Relaxed structures: Rh2NiCu

A uniaxial stress strained Rh2NiCu along [100]. Positive strain is tensile. Indices refer to the conventional cell of the ordered crystal (Cm). The atoms and the rest of the lattice relaxed, so that the only stress is the imposed one.

Rh2NiCu (Cm), -1.5% uniaxial strain along [100], relaxed in LDA (VASP):
{"group": "Cm", "cell": {"a": 9.256, "b": 2.64, "c": 4.37, "beta": 116.04}, "sites": [["Cu", "2a", 0.1306, 0.5, 0.9563], ["Ni", "2a", 0.3743, 0, 0.0447], ["Rh", "2a", 0.1199, 0, 0.4419], ["Rh", "2a", 0.3752, 0.5, 0.557]]}

Rh2NiCu (Cm), -0.75% uniaxial strain along [100], relaxed in LDA (VASP):
{"group": "Cm", "cell": {"a": 9.326, "b": 2.633, "c": 4.374, "beta": 116.58}, "sites": [["Cu", "2a", 0.1303, 0.5, 0.9571], ["Ni", "2a", 0.3742, 0, 0.044], ["Rh", "2a", 0.1203, 0, 0.4437], ["Rh", "2a", 0.3751, 0.5, 0.5553]]}

Rh2NiCu (Cm), +0.75% uniaxial strain along [100], relaxed in LDA (VASP):
{"group": "Cm", "cell": {"a": 9.467, "b": 2.62, "c": 4.382, "beta": 117.55}, "sites": [["Cu", "2a", 0.1297, 0.5, 0.9577], ["Ni", "2a", 0.3743, 0, 0.0433], ["Rh", "2a", 0.1211, 0, 0.4466], ["Rh", "2a", 0.3749, 0.5, 0.5524]]}

Rh2NiCu (Cm), +1.5% uniaxial strain along [100], relaxed in LDA (VASP):
{"group": "Cm", "cell": {"a": 9.451, "b": 2.614, "c": 4.385, "beta": 117.0}, "sites": [["Cu", "2a", 0.1294, 0.5, 0.3012], ["Ni", "2a", 0.3743, 0, 0.7052], ["Rh", "2a", 0.1214, 0, 0.7952], ["Rh", "2a", 0.3748, 0.5, 0.1984]]}

Rh2NiCu (Cm), +1.5% uniaxial strain along [100], other dimensions held, relaxed in LDA (VASP):
{"group": "Cm", "cell": {"a": 9.537, "b": 2.626, "c": 4.392, "beta": 117.41}, "sites": [["Cu", "2a", 0.1294, 0.5, 0.3011], ["Ni", "2a", 0.3748, 0, 0.7059], ["Rh", "2a", 0.1214, 0, 0.7952], ["Rh", "2a", 0.3745, 0.5, 0.1978]]}
